Tetragonal YZrTe from first principles

This crystal was built from ScZrTe (P4/nmm) by replacing Sc by Y.

How was it computed?
r2SCAN: meta-GGA DFT (our DFT code), gave the structure
PBEsol: plane-wave DFT (our DFT code), relaxed for itself

Computing times, on virtual CPUs of a shared Intel Xeon server
Method | k-points | One run
r2SCAN (our DFT code) | 10×10×5 | 84 s on 1 CPU
PBEsol (our DFT code) | 10×10×5 | 58 s on 1 CPU
mBEEF (VASP) | 10×10×5 | not given
r2SCAN+SOC (our DFT code) | 10×10×5 | 2.5 min on 2 CPUs
HSE06 (our DFT code) | 8×8×4 | 95 s on 4 CPUs
HISS (our DFT code) | 8×8×4 | 94 s on 4 CPUs
One run is the wall time to compute the 6-atom cell from scratch, at fixed geometry with those k-points, plus any analysis of its bands, orbitals and charges, which differs between methods.

The plasma energy is the unscreened one, from the bands' slopes on the Fermi surface, which was sampled on a fine grid of its own, and not on the k-mesh. It is not the plasmon's energy, which is shifted by transitions between bands. Among metals that have been measured, Drude fits to optical data mostly come within 10% of such values for simple and noble metals. They are up to about 40% lower for transition metals and their compounds, and lower still for strongly correlated ones. The mean over directions is a root mean square, and can be far from the value in any one direction: here the values in the basal plane and along c differ by a factor of up to 1.6. The resistivity is only the part that phonons cause in a perfect, ordered crystal, by the Boltzmann equation with harmonic phonons and no thermal expansion. In tests, half of 74 compounds measured 1.1 to 2 times r2SCAN's value, or 1.2 to 2.1 times PBEsol's, in part from their defects. A quarter measured more, carbides often several times as much, and a few about a third less than was computed. The mean over directions is the inverse of the mean conductivity, and is near a polycrystal's value.

Where are the atoms?
The crystal is tetragonal (P4/nmm). Its primitive cell in POSCAR format:
YZrTe
1.0
4.221 0 0
0 4.221 0
0 0 8.4315
Y Zr Te
2 2 2
Direct
0.5 0 0.3651
0 0.5 0.6349
0 0 0
0.5 0.5 0
0.5 0 0.7418
0 0.5 0.2582

What is known of its stability?
At 0 K, r2SCAN finds no imaginary vibration in a supercell of 108 atoms, though the machine-learned potential MACE-MPA-0 finds almost no stiffness against one strain.

What does the calculation predict?
Property | r2SCAN | PBEsol
Formation energy (eV/atom) | −0.976 | −0.926
Volume per atom (Å³) | 25.04 | 24.06
Resistivity from phonons at 300 K (mean over directions), in μΩ cm | 21.2 | 23.7
Drude plasma energy (mean over directions), in eV | 3.71 | 3.50

It has no band gap in r2SCAN, and the states at the Fermi level are mainly Zr d and Y d. It has none in HSE06 or HISS either. RPA@r2SCAN in the program VASP has no result, as it didn't converge within the allowed steps.